Relaxed structures: PbSi3O8

One point defect at a time was put into PbSi3O8: O vacancy (site 4 of 4); F interstitial. The perfect cell has 24 atoms. Its lattice was held, and the atoms relaxed.

PbSi3O8 (C2), relaxed in PBEsol (GPAW):
{"group": "C2", "cell": {"a": 7.055, "b": 7.019, "c": 7.363, "beta": 90.63}, "sites": [["O", "4c", 0.0321, 0.8188, 0.2488], ["O", "4c", 0.0626, 0.1932, 0.1754], ["O", "4c", 0.1735, 0.4591, 0.9368], ["O", "4c", 0.2212, 0.5179, 0.568], ["Pb", "2b", 0, 0.7, 0.5], ["Si", "2a", 0, 0.322, 0], ["Si", "4c", 0.1802, 0.9999, 0.2289]]}

A neutral O vacancy (site 4 of 4) in PbSi3O8 (C2), 24-atom cell, relaxed in PBEsol (GPAW) (doubtful: the result may have an error that comes from the set-up or the analysis):
23
Lattice="0 7.0191 0 7.0549 0 -0.0406 -3.4885 -3.5096 -7.3424" pbc="T T T"
O 2.337 -0.305 -6.888
O -1.039 3.33 -6.888
O 4.062 -2.102 -6.066
O 0.391 1.262 -6.144
Si 1.231 -0.082 -5.689
Si -2.121 3.596 -5.734
O 0.288 -1.358 -5.459
O 4.162 2.33 -5.21
O 1.92 0.173 -4.206
Pb -0.373 4.528 -3.786
Pb 3.376 1.381 -3.526
O 5.012 0.182 -3.155
O 1.477 3.573 -3.216
O -0.152 5.748 -2.08
Si 5.866 -0.065 -1.772
O 3.407 2.483 -1.816
Si 2.186 3.618 -1.749
O 2.957 5.023 -1.383
O -0.373 1.289 -1.249
O 1.201 3.269 -0.486
O 4.899 6.591 -0.488
Si 3.581 5.749 -0.064
Si 0.003 2.282 -0.01

A neutral F interstitial in PbSi3O8 (C2), 24-atom cell, spin-polarized, relaxed in PBEsol (GPAW):
25
Lattice="0 7.0191 0 7.0549 0 -0.0406 -3.4885 -3.5096 -7.3424" pbc="T T T"
Si 0.026 2.357 -7.293
O 2.162 -0.414 -7.234
O -1.212 3.232 -6.728
O 3.956 -2.086 -6.169
O 0.602 1.405 -6.083
Si 1.302 -0.052 -5.9
Si -2.317 3.6 -5.588
O 0.167 -1.16 -5.505
O 3.652 2.374 -5.444
O 2.532 -0.164 -4.777
O -1.646 3.8 -4.105
Pb 3.426 1.438 -3.633
Pb -0.045 5.019 -3.647
O 4.994 0.157 -3.178
O 1.583 3.812 -3.208
F 1.479 0.527 -3.091
O 3.345 2.43 -1.85
O -0.457 5.643 -1.752
Si 5.704 0.008 -1.707
Si 2.241 3.646 -1.709
O -0.362 1.279 -1.387
O 3.035 4.994 -1.239
O 1.157 3.288 -0.538
O 4.676 -0.117 -0.441
Si -0.023 2.249 -0.128
